Crystal record: ScHfCuZn (P4mm)

ScHfCuZn was built from ScHfRhZn (P4mm) by replacing Rh by Cu.

How was it computed?
Structure relaxed by PBEsol in our DFT code. Relaxed separately: the machine-learned potential PET-OMAD-S.

Computing times, on virtual CPUs of a shared AMD EPYC server
Method | k-points | One run
PBEsol (our DFT code) | 11×11×5 | 21 s on 1 CPU
r2SCAN (our DFT code) | 11×11×5 | 40 s on 1 CPU
HSE06 (our DFT code) | 9×9×4 | 53 s on 2 CPUs
PET-OMAD-S | n/a | under 1 s on 1 CPU
One run is the wall time to compute the 4-atom cell from scratch, at fixed geometry with those k-points, plus any analysis of its bands, orbitals and charges, which differs between methods.

The plasma energy is the unscreened one, from the bands' slopes on the Fermi surface, which was sampled on a fine grid of its own, and not on the k-mesh. It is not the plasmon's energy, which is shifted by transitions between bands. Among metals that have been measured, Drude fits to optical data mostly come within 10% of such values for simple and noble metals. They are up to about 40% lower for transition metals and their compounds, and lower still for strongly correlated ones. The mean over directions is a root mean square. Spin-orbit coupling can matter with Hf: in tests on metals with 5d elements, it lowered the plasma energy by 5% typically and 17% at most. The product ρλ of resistivity and mean free path follows from the Fermi surface alone, which was sampled on a fine grid of its own, and not on the k-mesh. It assumes one mean free path λ for all electrons, and gives neither ρ nor λ by itself. The smaller it is, the less resistivity a thin film's or wire's surfaces add. As a guide to real films it is rough: among metals that have been measured, fits to resistivity against thickness match it for some, and are larger for most, at times tenfold. The mean over directions is a harmonic one, and can be far from the value in any one direction: here the values in the basal plane and along c differ by a factor of up to 1.6. Spin-orbit coupling can matter with Hf: in tests on W and Pt, it raised ρλ by 10 to 25%.

Where are the atoms?
data_ScHfCuZn
_symmetry_space_group_name_H-M 'P4mm'
_symmetry_Int_Tables_number 99
_cell_length_a 3.202
_cell_length_b 3.202
_cell_length_c 6.652
_cell_angle_alpha 90
_cell_angle_beta 90
_cell_angle_gamma 90
loop_
_atom_site_label
_atom_site_fract_x
_atom_site_fract_y
_atom_site_fract_z
Sc1 0 0 0.0039
Zn1 0.5 0.5 0.7446
Cu1 0.5 0.5 0.2493
Hf1 0 0 0.4893

What is known of its stability?
At 0 K, PBEsol finds an imaginary vibration in a supercell of 128 atoms, which may only come from too few k-points, though PBEsol in the program GPAW finds no imaginary vibration at the zone centre.

What does the calculation predict?
Method | Formation energy (eV/atom) | Volume per atom (Å³) | Drude plasma energy (mean over directions), in eV | Resistivity times mean free path, ρλ (mean over directions), in 10⁻¹⁶ Ω m²
PBEsol | −0.224 | 17.05 | 3.30 | 12.7
PET-OMAD-S | −0.244 | 17.06 | n/a | n/a

It has no band gap in PBEsol, and the states at the Fermi level are mainly Hf d and Sc d. It has none in HSE06 either.